W8Al3Ga (Immm)

This crystal was modelled from V2Al (I4/mmm) by replacing V by W, then replacing 25% of the Al by Ga in an ordered pattern.

How was it computed?
We optimised the atoms and lattice with plane-wave r2SCAN, keeping the symmetry. For comparison we relaxed it with PBEsol and the machine-learned potential PET-MAD-S 1.6.

Computing times, on virtual CPUs of a shared AMD EPYC server
Method | k-points | One run
r2SCAN | 8×8×8 | 2.4 min on 1 CPU
PBEsol | 8×8×8 | 61 s on 1 CPU
PET-MAD-S 1.6 | n/a | under 1 s on 1 CPU
One run is the wall time to compute the 12-atom cell from scratch, at fixed geometry with those k-points, plus any analysis of its bands, orbitals and charges, which differs between methods.

The density of states is a broadened average over interpolated bands, and can be 20% or more from the value at the Fermi level itself. A review of the runs doubts the density of states, as the average over energy may be far from the value at the Fermi level itself, and can even change the other way.

Where are the atoms?
{"space_group": "Immm (No. 71)", "abc_angstrom": [4.613, 8.736, 9.239], "angles": [90, 90, 90], "sites": [["Ga", "2a", 0, 0, 0], ["Al", "2c", 0, 0, 0.5], ["Al", "4j", 0, 0.5, 0.2449], ["W", "4h", 0.5, 0.1699, 0], ["W", "4g", 0, 0.3227, 0], ["W", "8l", 0, 0.1741, 0.2502]]}

What does the calculation predict?
Property | Method and value
Formation energy (eV/atom) | r2SCAN gives 0.047, PBEsol gives 0.049, PET-MAD-S 1.6 gives 0.008
Volume per atom (Å³) | r2SCAN gives 15.51, PBEsol gives 15.34, PET-MAD-S 1.6 gives 15.49
Bulk modulus (GPa) | PBEsol gives 229, PET-MAD-S 1.6 gives 203
Density of states within 0.4 eV of E_F (states/eV per atom) | r2SCAN gives 0.60, PBEsol gives 0.64
Shear modulus (GPa) | PBEsol gives 95, PET-MAD-S 1.6 gives 107

It has no band gap in r2SCAN, and the states at the Fermi level are mainly W d.

What is known of its stability?
At 0 K, r2SCAN finds no imaginary vibration at the zone centre. In r2SCAN it is unstable against its elements.